Relaxed structures: SrYAgSTe2

One point defect at a time was put into SrYAgSTe2: Y vacancy; Ag-on-Y antisite. The perfect cell has 36 atoms. Its lattice was held, and the atoms relaxed.

SrYAgSTe2 (Cmcm), relaxed in r2SCAN:
{"group": "Cmcm", "cell": {"a": 4.361, "b": 14.529, "c": 10.626}, "sites": [["Ag", "4c", 0, 0.4817, 0.25], ["S", "4c", 0, 0.0761, 0.25], ["Sr", "4c", 0, 0.2723, 0.75], ["Te", "8f", 0, 0.3541, 0.056], ["Y", "4a", 0, 0, 0]]}

SrYAgSTe2 (Cmcm), relaxed in r2SCAN+D3(BJ)-ATM:
{"group": "Cmcm", "cell": {"a": 4.335, "b": 14.43, "c": 10.574}, "sites": [["Ag", "4c", 0, 0.4817, 0.25], ["S", "4c", 0, 0.0769, 0.25], ["Sr", "4c", 0, 0.2714, 0.75], ["Te", "8f", 0, 0.3533, 0.056], ["Y", "4a", 0, 0, 0]]}

A neutral Y vacancy in SrYAgSTe2 (Cmcm), 36-atom cell, spin-polarized, relaxed in r2SCAN (doubtful: the cell, or its vacuum, may be too small for this result):
{"group": "C2/m", "cell": {"a": 14.529, "b": 13.083, "c": 10.626, "beta": 90.0}, "sites": [["Ag", "4i", 0.0193, 0.5, 0.7487], ["Ag", "8j", 0.0177, 0.1552, 0.7695], ["S", "4i", 0.0816, 0, 0.2663], ["S", "8j", 0.0724, 0.3313, 0.25], ["Sr", "4i", 0.2255, 0.5, 0.2455], ["Sr", "8j", 0.2246, 0.163, 0.2606], ["Te", "4i", 0.1454, 0.5, 0.5513], ["Te", "4i", 0.147, 0.5, 0.9422], ["Te", "8j", 0.1439, 0.1675, 0.5678], ["Te", "8j", 0.161, 0.1836, 0.9481], ["Y", "2c", 0, 0, 0.5], ["Y", "4g", 0, 0.3359, 0], ["Y", "4h", 0, 0.3321, 0.5]]}

A neutral Y vacancy in SrYAgSTe2 (Cmcm), 36-atom cell, spin-polarized, relaxed in PBEsol (doubtful: the cell, or its vacuum, may be too small for this result):
{"group": "C2/m", "cell": {"a": 14.276, "b": 12.822, "c": 10.462, "beta": 90.0}, "sites": [["Ag", "4i", 0.0197, 0.5, 0.7481], ["Ag", "8j", 0.0186, 0.1592, 0.7607], ["S", "4i", 0.079, 0, 0.2638], ["S", "8j", 0.0732, 0.3321, 0.2505], ["Sr", "4i", 0.2273, 0.5, 0.244], ["Sr", "8j", 0.2241, 0.1635, 0.2546], ["Te", "4i", 0.149, 0.5, 0.552], ["Te", "4i", 0.1495, 0.5, 0.9419], ["Te", "8j", 0.1484, 0.1677, 0.5625], ["Te", "8j", 0.1582, 0.1787, 0.9463], ["Y", "2c", 0, 0, 0.5], ["Y", "4g", 0, 0.3334, 0], ["Y", "4h", 0, 0.3322, 0.5]]}

A neutral Y vacancy in SrYAgSTe2 (Cmcm), 36-atom cell, spin-polarized, relaxed in r2SCAN+D3(BJ)-ATM (doubtful: the cell, or its vacuum, may be too small for this result):
{"group": "C2/m", "cell": {"a": 14.43, "b": 13.006, "c": 10.574, "beta": 90.0}, "sites": [["Ag", "4i", 0.0191, 0.5, 0.7485], ["Ag", "8j", 0.0176, 0.1553, 0.7696], ["S", "4i", 0.0822, 0, 0.2656], ["S", "8j", 0.0733, 0.3313, 0.25], ["Sr", "4i", 0.2266, 0.5, 0.2452], ["Sr", "8j", 0.2255, 0.1632, 0.2603], ["Te", "4i", 0.1462, 0.5, 0.5511], ["Te", "4i", 0.1477, 0.5, 0.9419], ["Te", "8j", 0.1447, 0.1674, 0.5674], ["Te", "8j", 0.1606, 0.182, 0.9489], ["Y", "2c", 0, 0, 0.5], ["Y", "4g", 0, 0.3355, 0], ["Y", "4h", 0, 0.332, 0.5]]}

A neutral Ag-on-Y antisite in SrYAgSTe2 (Cmcm), 36-atom cell, relaxed in r2SCAN:
{"group": "C2/m", "cell": {"a": 14.529, "b": 13.083, "c": 10.626, "beta": 90.0}, "sites": [["Ag", "2a", 0, 0, 0], ["Ag", "4i", 0.0176, 0.5, 0.7483], ["Ag", "8j", 0.0138, 0.1513, 0.769], ["S", "4i", 0.0898, 0, 0.2747], ["S", "8j", 0.0734, 0.331, 0.2497], ["Sr", "4i", 0.2271, 0.5, 0.246], ["Sr", "8j", 0.2288, 0.1667, 0.2578], ["Te", "4i", 0.1454, 0.5, 0.552], ["Te", "4i", 0.1455, 0.5, 0.9421], ["Te", "8j", 0.1433, 0.1678, 0.5675], ["Te", "8j", 0.1488, 0.1653, 0.9528], ["Y", "2c", 0, 0, 0.5], ["Y", "4g", 0, 0.3309, 0], ["Y", "4h", 0, 0.3319, 0.5]]}

A neutral Ag-on-Y antisite in SrYAgSTe2 (Cmcm), 36-atom cell, relaxed in PBEsol:
{"group": "C2/m", "cell": {"a": 14.276, "b": 12.822, "c": 10.462, "beta": 90.0}, "sites": [["Ag", "2a", 0, 0, 0], ["Ag", "4i", 0.0181, 0.5, 0.748], ["Ag", "8j", 0.0164, 0.1573, 0.7606], ["S", "4i", 0.0857, 0, 0.2687], ["S", "8j", 0.0741, 0.3313, 0.25], ["Sr", "4i", 0.2277, 0.5, 0.2458], ["Sr", "8j", 0.2286, 0.1666, 0.254], ["Te", "4i", 0.1474, 0.5, 0.9421], ["Te", "4i", 0.1483, 0.5, 0.5528], ["Te", "8j", 0.1478, 0.1674, 0.5627], ["Te", "8j", 0.1504, 0.1635, 0.9517], ["Y", "2c", 0, 0, 0.5], ["Y", "4g", 0, 0.3299, 0], ["Y", "4h", 0, 0.3318, 0.5]]}

A neutral Ag-on-Y antisite in SrYAgSTe2 (Cmcm), 36-atom cell, relaxed in r2SCAN+D3(BJ)-ATM:
{"group": "C2/m", "cell": {"a": 14.43, "b": 13.006, "c": 10.574, "beta": 90.0}, "sites": [["Ag", "2a", 0, 0, 0], ["Ag", "4i", 0.0176, 0.5, 0.7482], ["Ag", "8j", 0.0145, 0.1525, 0.7672], ["S", "4i", 0.0894, 0, 0.273], ["S", "8j", 0.0741, 0.3309, 0.2498], ["Sr", "4i", 0.228, 0.5, 0.2458], ["Sr", "8j", 0.2295, 0.1667, 0.2566], ["Te", "4i", 0.1461, 0.5, 0.9423], ["Te", "4i", 0.1462, 0.5, 0.5519], ["Te", "8j", 0.1446, 0.1677, 0.566], ["Te", "8j", 0.1496, 0.1651, 0.9527], ["Y", "2c", 0, 0, 0.5], ["Y", "4g", 0, 0.3306, 0], ["Y", "4h", 0, 0.3318, 0.5]]}
